SrNiGa3 (I4mm)

SrNiGa3 was modelled from SrNiGe3 (I4mm) by replacing Ge by Ga.

How was it computed?
VASP relaxed the cell in r2SCAN, with PBE PAW potentials (Ni, Ga_d, Sr_sv), a 500 eV cutoff, Gaussian smearing of 0.1 eV. A copy was also relaxed with the machine-learned potential PET-OMat-S.

Computing times, on virtual CPUs of a shared Intel Xeon server
Method | k-points | One run
r2SCAN (VASP) | 10×10×10 | not given
r2SCAN (GPAW) | 10×10×10 | 4.6 min on 6 CPUs
r2SCAN-L (VASP) | 10×10×10 | not given
PET-OMat-S | n/a | under 1 s on 1 CPU
PBEsol+DMFT (w2dynamics) | 10×10×10 | not given
One run is the wall time to compute the 5-atom cell from scratch, at fixed geometry with those k-points, plus any analysis of its bands, orbitals and charges, which differs between methods. DMFT's k-points and times are for primitive cells, which can have fewer atoms, and one run covers its bands and all the iterations of its loop.

The properties listed below are for a state with no moment on Ni. The density of states is a broadened average over interpolated bands, and can be 20% or more from the value at the Fermi level itself.

Where are the atoms?
The crystal is tetragonal (I4mm). Its primitive cell in fractional coordinates:
a, b, c = 4.294, 4.294, 6.012 Å; α, β, γ = 110.92°, 110.92°, 90°
Ni 0.6425 0.6425 0.2851
Ga 0.4108 0.4108 0.8215
Ga 0.7506 0.2506 0.5012
Ga 0.2506 0.7506 0.5012
Sr 0.0084 0.0084 0.0169

What is known of its stability?
At 0 K, PET-OMat-S finds no imaginary vibration in a supercell of 40 atoms.

What does the calculation predict?
Method | Formation energy (eV/atom) | Volume per atom (Å³) | Bulk modulus (GPa) | Density of states at E_F (states/eV per atom)
r2SCAN | −0.466 | 19.13 | n/a | 0.47
PET-OMat-S | −0.432 | 19.69 | 61 | n/a

It has no band gap in r2SCAN, and the states at the Fermi level are mainly Ni d and Ga p. Dynamical mean-field theory (PBEsol+DMFT in w2dynamics; U = 8.5 eV and J = 0.93 eV on Ni d) describes the paramagnet at 600 K. Such results depend on U and J. The paramagnet is a Fermi liquid. It has a mass enhancement of 1.1 and no large unscreened d moment.